AuCuAl2 (P2/m)

This crystal was derived from AgCuAl2 (P2/m; itself made from Ag by substitution) by replacing Ag by Au.

Method
VASP relaxed the cell in PBEsol, with PBE PAW potentials (Al, Cu, Au), a 500 eV cutoff, Gaussian smearing of 0.1 eV. A copy was also relaxed with the machine-learned potential PET-OMAD-S.

Computing times, on virtual CPUs of a shared server
Method | k-points | One run
PBEsol (VASP) | 8×12×8 | 68 s on 1 CPU
r2SCAN (VASP) | 8×12×8 | 3 min on 2 CPUs
PET-OMAD-S | n/a | under 1 s on 1 CPU
One run is the wall time to compute the 4-atom cell from scratch, at fixed geometry with those k-points, plus any analysis of its bands, orbitals and charges, which differs between methods.

The thermal expansion is from quasi-harmonic theory to first order, for the perfect crystal. Against 85 measured crystals, PBEsol's mean coefficient was typically 8% off in insulators and 12% in metals, mostly too low, and one time in ten a quarter off or more. The phonons were computed in supercells, with k-meshes of their own and a smearing of 0.3 eV. The learned potential's expansion is only a rough guide: typically 10% off PBEsol's, and at times a third or more. A metal's electrons add a small part, which the learned potential leaves out. The heat capacity is that of harmonic phonons and any free electrons at the static lattice, with the work of expansion. Against 97 measured crystals, PBEsol's heat capacity was typically 1.5% off, and one time in ten 5% or more.

Structure
The crystal is monoclinic (P2/m). Its primitive cell in fractional coordinates:
a, b, c = 4.756, 3.022, 4.446 Å; α, β, γ = 90°, 111.05°, 90°
Al 0 0 0
Al 0.5 0.5 0
Cu 0 0.5 0.5
Au 0.5 0 0.5

Properties
Formation energy (eV/atom): PBEsol gives −0.214, PET-OMAD-S gives −0.225
Volume per atom (Å³): PBEsol gives 14.91, PET-OMAD-S gives 14.77
Mean linear thermal expansion coefficient at 300 K (10⁻⁶/K): PBEsol gives 18.2, PET-OMAD-S gives 22.0
Heat capacity at constant pressure at 300 K (J/(K·mol of atoms)): PBEsol gives 24.5, PET-OMAD-S gives 24.6

It has no band gap in PBEsol. The force field EAM has no result, as it relaxes the crystal to another structure.

Stability
At 0 K, PBEsol finds no imaginary vibration at the zone centre.